Crystal record: Co8Pt (I4/mmm)

The starting structure is a calculated one from the Alexandria database (agm003266959).

Method
We optimised the atoms and lattice with plane-wave PBEsol in VASP, keeping the symmetry. We then ran r2SCAN (VASP) and HLE17 (VASP) on the result. For comparison we relaxed it with the machine-learned potential MACE-MPA-0.

Computing times, on virtual CPUs of a shared Intel Xeon server
Method | k-points | One run
PBEsol (VASP) | 9×9×9 | not given
r2SCAN (VASP) | 9×9×9 | not given
HLE17 (VASP) | 9×9×9 | not given
MACE-MPA-0 | n/a | under 1 s on 1 CPU
PBEsol+DMFT (w2dynamics) | 10×10×10 | 13 min on 8 CPUs
One run is the wall time to compute the 9-atom cell from scratch, at fixed geometry with those k-points, plus any analysis of its bands, orbitals and charges, which differs between methods. DMFT's k-points and times are for primitive cells, which can have fewer atoms, and one run covers its bands and all the iterations of its loop.

HLE17 is the meta-GGA TPSS with its exchange raised by a quarter and its correlation halved, for band gaps. The density of states is a broadened average over interpolated bands, and can be 20% or more from the value at the Fermi level itself. The spins were started parallel, and another order may lie lower. The k-mesh alone can make changes of about 3% in the density of states, so its trend here is hardly resolved.

Structure
{"space_group": "I4/mmm (No. 139)", "abc_angstrom": [7.484, 7.484, 3.526], "angles": [90, 90, 90], "sites": [["Co", "8h", 0.3266, 0.3266, 0], ["Co", "8i", 0, 0.3395, 0], ["Pt", "2a", 0, 0, 0]]}

Stability
At 0 K, MACE-MPA-0 finds no imaginary vibration in a supercell of 72 atoms.

Properties
Property | Method and value
Formation energy (eV/atom) | PBEsol gives −0.004, MACE-MPA-0 gives −0.012
Spin moment per atom (μB) | PBEsol gives 1.50, r2SCAN gives 1.67, HLE17 gives 1.59
Volume per atom (Å³) | PBEsol gives 10.97, MACE-MPA-0 gives 11.55
Bulk modulus (GPa) | MACE-MPA-0 gives 209
Density of states at E_F (states/eV per atom) | PBEsol gives 1.08, r2SCAN gives 0.78, HLE17 gives 0.78

It has no band gap in PBEsol, and the states at the Fermi level are mainly Co d. Dynamical mean-field theory (PBEsol+DMFT in w2dynamics; U = 7.3 eV and J = 0.88 eV on Co d) describes the paramagnet at 600 K. Such results depend on U and J. The paramagnet is a Fermi liquid. It has a mass enhancement of 2.2 and unscreened d moments of up to 0.7 μB.